Ag3BiSe4 (P-43m)

Ag3BiSe4 was built from Ag3AsSe4 (P-43m) by replacing As by Bi.

We optimised the atoms and lattice with plane-wave r2SCAN in VASP, keeping the symmetry. We then ran the hybrid HSE06 (VASP) on the result. For comparison we relaxed it with PBEsol (VASP) and the machine-learned potential PET-OMAD-S.

Computing times, on virtual CPUs of a shared Intel Xeon server
Method | k-points | One run
r2SCAN (VASP) | 7×7×7 | not given
r2SCAN (GPAW) | 7×7×7 | 5.6 min on 8 CPUs
PBEsol (VASP) | 7×7×7 | not given
TPSS (VASP) | 7×7×7 | not given
HSE06 (VASP) | 6×6×6 | not given
sX-LDA (VASP) | 6×6×6 | not given
PET-OMAD-S | n/a | under 1 s on 1 CPU
One run is the wall time to compute the 8-atom cell from scratch, at fixed geometry with those k-points, plus any analysis of its bands, orbitals and charges, which differs between methods. HSE06 (VASP) takes its exact exchange from every second k-point along each axis. sX-LDA (VASP) takes its exact exchange from every second k-point along each axis.

HSE06 tends to make a metal's bands too wide and its moments too large, so a GGA is often nearer to measurement. The density of states is a broadened average over interpolated bands, and can be 20% or more from the value at the Fermi level itself.

data_Ag3BiSe4
_symmetry_space_group_name_H-M 'P-43m'
_symmetry_Int_Tables_number 215
_cell_length_a 6.092
_cell_length_b 6.092
_cell_length_c 6.092
_cell_angle_alpha 90
_cell_angle_beta 90
_cell_angle_gamma 90
loop_
_atom_site_label
_atom_site_fract_x
_atom_site_fract_y
_atom_site_fract_z
Bi1 0 0 0
Se1 0.2581 0.2581 0.2581
Ag1 0 0.5 0.5

Formation energy (eV/atom): r2SCAN gives −0.105, PBEsol gives −0.034, PET-OMAD-S gives −0.027
Volume per atom (Å³): r2SCAN gives 28.26, PBEsol gives 27.34, PET-OMAD-S gives 27.27
Bulk modulus (GPa): PBEsol gives 55, PET-OMAD-S gives 53
Density of states at E_F (states/eV per atom): r2SCAN gives 0.57, HSE06 gives 0.27, PBEsol gives 0.61
Shear modulus (GPa): PBEsol gives 8, PET-OMAD-S gives 7
Debye temperature from elasticity (K): PBEsol gives 127, PET-OMAD-S gives 118
Highest phonon at Γ (cm⁻¹): PBEsol gives 173, PET-OMAD-S gives 170

It has no band gap in r2SCAN, and the states at the Fermi level are mainly Se p and Ag d. It has none in HSE06 or sX-LDA either.

At 0 K, PBEsol finds no imaginary vibration at the zone centre.